Relaxed structures: Al3BN4

In Al3BN4, every Al atom was replaced by Sc or In. Each began in the structure of Al3BN4, and the atoms and the lattice relaxed within its symmetry.

Al3BN4 (P3m1), unstable to distortion according to a learned potential, relaxed in r2SCAN (VASP):
{"group": "P3m1", "cell": {"a": 2.992, "c": 9.638}, "sites": [["Al", "1b", "1/3", "2/3", 0.9987], ["Al", "1c", "2/3", "1/3", 0.2617], ["Al", "1c", "2/3", "1/3", 0.7351], ["B", "1b", "1/3", "2/3", 0.513], ["N", "1b", "1/3", "2/3", 0.1932], ["N", "1b", "1/3", "2/3", 0.6701], ["N", "1c", "2/3", "1/3", 0.4584], ["N", "1c", "2/3", "1/3", 0.9298]]}

Sc3BN4 (P3m1), unstable to distortion according to a learned potential, relaxed in PBEsol (VASP):
{"group": "P3m1", "cell": {"a": 3.361, "c": 10.086}, "sites": [["B", "1b", "1/3", "2/3", 0.5213], ["N", "1b", "1/3", "2/3", 0.1984], ["N", "1b", "1/3", "2/3", 0.6631], ["N", "1c", "2/3", "1/3", 0.4772], ["N", "1c", "2/3", "1/3", 0.9243], ["Sc", "1b", "1/3", "2/3", 0.9917], ["Sc", "1c", "2/3", "1/3", 0.268], ["Sc", "1c", "2/3", "1/3", 0.7161]]}

Sc3BN4 (P3m1), unstable to distortion according to a learned potential, relaxed in r2SCAN (VASP):
{"group": "P3m1", "cell": {"a": 3.397, "c": 10.112}, "sites": [["B", "1b", "1/3", "2/3", 0.5234], ["N", "1b", "1/3", "2/3", 0.1983], ["N", "1b", "1/3", "2/3", 0.6638], ["N", "1c", "2/3", "1/3", 0.4774], ["N", "1c", "2/3", "1/3", 0.9238], ["Sc", "1b", "1/3", "2/3", 0.9908], ["Sc", "1c", "2/3", "1/3", 0.2675], ["Sc", "1c", "2/3", "1/3", 0.715]]}
